Cu4Sn (P4/nbm)

This crystal was derived from Au4Ge (P4/nbm) by replacing Au by Cu, then replacing Ge by Sn.

Structure relaxed by r2SCAN in our DFT code. Relaxed separately: the hybrid HSE06 (our DFT code) and the machine-learned potential PET-OMAD-S.

Computing times, on virtual CPUs of a shared AMD EPYC server
Method | k-points | One run
r2SCAN (our DFT code) | 7×7×6 | 61 s on 1 CPU
rMS-RPBEl (VASP) | 7×7×6 | not given
SCAN (GPAW) | 7×7×6 | not given
HSE06 (our DFT code) | 7×7×6 | 48 s on 8 CPUs
PET-OMAD-S | n/a | under 1 s on 1 CPU
One run is the wall time to compute the 10-atom cell from scratch, at fixed geometry with those k-points, plus any analysis of its bands, orbitals and charges, which differs between methods.

r2SCAN: This metal's shear constants change too much with the k-mesh or smearing to give. HSE06 tends to make a metal's bands too wide and its moments too large, so a GGA is often nearer to measurement. The density of states is a broadened average over interpolated bands, and can be 20% or more from the value at the Fermi level itself.

The crystal is tetragonal (P4/nbm). Its primitive cell in fractional coordinates:
a, b, c = 4.856, 4.856, 6.219 Å; α, β, γ = 90°, 90°, 90°
Sn 0 0 0
Sn 0.5 0.5 0
Cu 0.8251 0.6749 0.3278
Cu 0.6749 0.8251 0.6722
Cu 0.3251 0.8251 0.3278
Cu 0.1749 0.6749 0.6722
Cu 0.1749 0.3251 0.3278
Cu 0.3251 0.1749 0.6722
Cu 0.6749 0.1749 0.3278
Cu 0.8251 0.3251 0.6722

Method | Formation energy (eV/atom) | Volume per atom (Å³) | Density of states within 0.4 eV of E_F (states/eV per atom)
r2SCAN | 0.147 | 14.66 | 0.28
HSE06 | 0.102 | 15.14 | 0.21
PET-OMAD-S | 0.110 | 14.45 | n/a

It has no band gap in r2SCAN. It has none in HSE06 either.

At 0 K, PBEsol in our DFT code finds it unstable against strain. In r2SCAN it is unstable against its elements.